Relaxed structures: Ti2ZrS4Se2

Biaxial strain was applied to Ti2ZrS4Se2 in the (0001) plane. Positive strain is tensile. Indices refer to the conventional cell of the ordered crystal (P3m1). The atoms and the rest of the lattice relaxed, so that the only stress is the imposed one.

Ti2ZrS4Se2 (P3m1), -1% biaxial strain in the (0001) plane, relaxed in r2SCAN+D3(BJ) (our DFT code):
{"group": "P3m1", "cell": {"a": 3.508, "c": 17.636}, "sites": [["S", "1b", "1/3", "2/3", 0.0772], ["S", "1c", "2/3", "1/3", 0.2415], ["S", "1c", "2/3", "1/3", 0.5904], ["S", "1c", "2/3", "1/3", 0.9225], ["Se", "1b", "1/3", "2/3", 0.423], ["Se", "1b", "1/3", "2/3", 0.7543], ["Ti", "1a", 0, 0, 0.6651], ["Ti", "1a", 0, 0, 0.9999], ["Zr", "1a", 0, 0, 0.326]]}

Ti2ZrS4Se2 (P3m1), -1% biaxial strain in the (0001) plane, relaxed in rVV10 (our DFT code):
{"group": "P3m1", "cell": {"a": 3.541, "c": 17.74}, "sites": [["S", "1b", "1/3", "2/3", 0.0781], ["S", "1c", "2/3", "1/3", 0.2403], ["S", "1c", "2/3", "1/3", 0.5898], ["S", "1c", "2/3", "1/3", 0.9221], ["Se", "1b", "1/3", "2/3", 0.4239], ["Se", "1b", "1/3", "2/3", 0.7559], ["Ti", "1a", 0, 0, 0.0001], ["Ti", "1a", 0, 0, 0.6647], ["Zr", "1a", 0, 0, 0.3251]]}

Ti2ZrS4Se2 (P3m1), -1% biaxial strain in the (0001) plane, relaxed in LDA (VASP):
{"group": "P3m1", "cell": {"a": 3.417, "c": 16.939}, "sites": [["S", "1b", "1/3", "2/3", 0.0807], ["S", "1c", "2/3", "1/3", 0.2357], ["S", "1c", "2/3", "1/3", 0.5869], ["S", "1c", "2/3", "1/3", 0.9174], ["Se", "1b", "1/3", "2/3", 0.4288], ["Se", "1b", "1/3", "2/3", 0.7598], ["Ti", "1a", 0, 0, 0.6659], ["Ti", "1a", 0, 0, 0.9992], ["Zr", "1a", 0, 0, 0.3255]]}

Ti2ZrS4Se2 (P3m1), -0.5% biaxial strain in the (0001) plane, relaxed in r2SCAN+D3(BJ) (our DFT code):
{"group": "P3m1", "cell": {"a": 3.525, "c": 17.593}, "sites": [["S", "1b", "1/3", "2/3", 0.0768], ["S", "1c", "2/3", "1/3", 0.2418], ["S", "1c", "2/3", "1/3", 0.5908], ["S", "1c", "2/3", "1/3", 0.9227], ["Se", "1b", "1/3", "2/3", 0.4228], ["Se", "1b", "1/3", "2/3", 0.7542], ["Ti", "1a", 0, 0, 0.6651], ["Ti", "1a", 0, 0, 0.9997], ["Zr", "1a", 0, 0, 0.326]]}

Ti2ZrS4Se2 (P3m1), -0.5% biaxial strain in the (0001) plane, relaxed in rVV10 (our DFT code):
{"group": "P3m1", "cell": {"a": 3.559, "c": 17.689}, "sites": [["S", "1b", "1/3", "2/3", 0.0778], ["S", "1c", "2/3", "1/3", 0.2405], ["S", "1c", "2/3", "1/3", 0.5901], ["S", "1c", "2/3", "1/3", 0.9222], ["Se", "1b", "1/3", "2/3", 0.4237], ["Se", "1b", "1/3", "2/3", 0.7558], ["Ti", "1a", 0, 0, 0], ["Ti", "1a", 0, 0, 0.6647], ["Zr", "1a", 0, 0, 0.3251]]}

Ti2ZrS4Se2 (P3m1), -0.5% biaxial strain in the (0001) plane, relaxed in LDA (VASP):
{"group": "P3m1", "cell": {"a": 3.434, "c": 16.902}, "sites": [["S", "1b", "1/3", "2/3", 0.0802], ["S", "1c", "2/3", "1/3", 0.2361], ["S", "1c", "2/3", "1/3", 0.5873], ["S", "1c", "2/3", "1/3", 0.9175], ["Se", "1b", "1/3", "2/3", 0.4285], ["Se", "1b", "1/3", "2/3", 0.7597], ["Ti", "1a", 0, 0, 0.666], ["Ti", "1a", 0, 0, 0.9991], ["Zr", "1a", 0, 0, 0.3256]]}

Ti2ZrS4Se2 (P3m1), +0.5% biaxial strain in the (0001) plane, relaxed in r2SCAN+D3(BJ) (our DFT code):
{"group": "P3m1", "cell": {"a": 3.561, "c": 17.508}, "sites": [["S", "1b", "1/3", "2/3", 0.0761], ["S", "1c", "2/3", "1/3", 0.2423], ["S", "1c", "2/3", "1/3", 0.5915], ["S", "1c", "2/3", "1/3", 0.9229], ["Se", "1b", "1/3", "2/3", 0.4224], ["Se", "1b", "1/3", "2/3", 0.754], ["Ti", "1a", 0, 0, 0.6652], ["Ti", "1a", 0, 0, 0.9995], ["Zr", "1a", 0, 0, 0.326]]}

Ti2ZrS4Se2 (P3m1), +0.5% biaxial strain in the (0001) plane, relaxed in rVV10 (our DFT code):
{"group": "P3m1", "cell": {"a": 3.595, "c": 17.581}, "sites": [["S", "1b", "1/3", "2/3", 0.0772], ["S", "1c", "2/3", "1/3", 0.2411], ["S", "1c", "2/3", "1/3", 0.5907], ["S", "1c", "2/3", "1/3", 0.9223], ["Se", "1b", "1/3", "2/3", 0.4235], ["Se", "1b", "1/3", "2/3", 0.7556], ["Ti", "1a", 0, 0, 0.6646], ["Ti", "1a", 0, 0, 0.9998], ["Zr", "1a", 0, 0, 0.3252]]}

Ti2ZrS4Se2 (P3m1), +0.5% biaxial strain in the (0001) plane, relaxed in LDA (VASP):
{"group": "P3m1", "cell": {"a": 3.469, "c": 16.828}, "sites": [["S", "1b", "1/3", "2/3", 0.0795], ["S", "1c", "2/3", "1/3", 0.237], ["S", "1c", "2/3", "1/3", 0.588], ["S", "1c", "2/3", "1/3", 0.9178], ["Se", "1b", "1/3", "2/3", 0.4279], ["Se", "1b", "1/3", "2/3", 0.7594], ["Ti", "1a", 0, 0, 0.6659], ["Ti", "1a", 0, 0, 0.9989], ["Zr", "1a", 0, 0, 0.3257]]}

Ti2ZrS4Se2 (P3m1), +1% biaxial strain in the (0001) plane, relaxed in r2SCAN+D3(BJ) (our DFT code):
{"group": "P3m1", "cell": {"a": 3.579, "c": 17.465}, "sites": [["S", "1b", "1/3", "2/3", 0.0757], ["S", "1c", "2/3", "1/3", 0.2426], ["S", "1c", "2/3", "1/3", 0.5919], ["S", "1c", "2/3", "1/3", 0.9231], ["Se", "1b", "1/3", "2/3", 0.4222], ["Se", "1b", "1/3", "2/3", 0.7539], ["Ti", "1a", 0, 0, 0.6653], ["Ti", "1a", 0, 0, 0.9994], ["Zr", "1a", 0, 0, 0.326]]}

Ti2ZrS4Se2 (P3m1), +1% biaxial strain in the (0001) plane, relaxed in rVV10 (our DFT code):
{"group": "P3m1", "cell": {"a": 3.613, "c": 17.525}, "sites": [["S", "1b", "1/3", "2/3", 0.0768], ["S", "1c", "2/3", "1/3", 0.2414], ["S", "1c", "2/3", "1/3", 0.591], ["S", "1c", "2/3", "1/3", 0.9224], ["Se", "1b", "1/3", "2/3", 0.4233], ["Se", "1b", "1/3", "2/3", 0.7555], ["Ti", "1a", 0, 0, 0.6646], ["Ti", "1a", 0, 0, 0.9997], ["Zr", "1a", 0, 0, 0.3252]]}

Ti2ZrS4Se2 (P3m1), +1% biaxial strain in the (0001) plane, relaxed in LDA (VASP):
{"group": "P3m1", "cell": {"a": 3.486, "c": 16.795}, "sites": [["S", "1b", "1/3", "2/3", 0.0791], ["S", "1c", "2/3", "1/3", 0.2373], ["S", "1c", "2/3", "1/3", 0.5883], ["S", "1c", "2/3", "1/3", 0.9179], ["Se", "1b", "1/3", "2/3", 0.4277], ["Se", "1b", "1/3", "2/3", 0.7592], ["Ti", "1a", 0, 0, 0.6659], ["Ti", "1a", 0, 0, 0.9988], ["Zr", "1a", 0, 0, 0.3257]]}

Ti2ZrS4Se2 (P3m1), +1% biaxial strain in the (0001) plane, other dimensions held, relaxed in r2SCAN+D3(BJ) (our DFT code):
{"group": "P3m1", "cell": {"a": 3.579, "c": 17.551}, "sites": [["S", "1b", "1/3", "2/3", 0.0755], ["S", "1c", "2/3", "1/3", 0.243], ["S", "1c", "2/3", "1/3", 0.5921], ["S", "1c", "2/3", "1/3", 0.9235], ["Se", "1b", "1/3", "2/3", 0.4218], ["Se", "1b", "1/3", "2/3", 0.7534], ["Ti", "1a", 0, 0, 0.6652], ["Ti", "1a", 0, 0, 0.9995], ["Zr", "1a", 0, 0, 0.3261]]}

Ti2ZrS4Se2 (P3m1), +1% biaxial strain in the (0001) plane, other dimensions held, relaxed in rVV10 (our DFT code):
{"group": "P3m1", "cell": {"a": 3.613, "c": 17.635}, "sites": [["S", "1b", "1/3", "2/3", 0.0765], ["S", "1c", "2/3", "1/3", 0.2418], ["S", "1c", "2/3", "1/3", 0.5913], ["S", "1c", "2/3", "1/3", 0.9229], ["Se", "1b", "1/3", "2/3", 0.4228], ["Se", "1b", "1/3", "2/3", 0.755], ["Ti", "1a", 0, 0, 0.6646], ["Ti", "1a", 0, 0, 0.9997], ["Zr", "1a", 0, 0, 0.3252]]}

Ti2ZrS4Se2 (P3m1), +1% biaxial strain in the (0001) plane, other dimensions held, relaxed in LDA (VASP):
{"group": "P3m1", "cell": {"a": 3.486, "c": 16.864}, "sites": [["S", "1b", "1/3", "2/3", 0.0788], ["S", "1c", "2/3", "1/3", 0.2377], ["S", "1c", "2/3", "1/3", 0.5886], ["S", "1c", "2/3", "1/3", 0.9183], ["Se", "1b", "1/3", "2/3", 0.4273], ["Se", "1b", "1/3", "2/3", 0.7589], ["Ti", "1a", 0, 0, 0.6659], ["Ti", "1a", 0, 0, 0.9988], ["Zr", "1a", 0, 0, 0.3258]]}
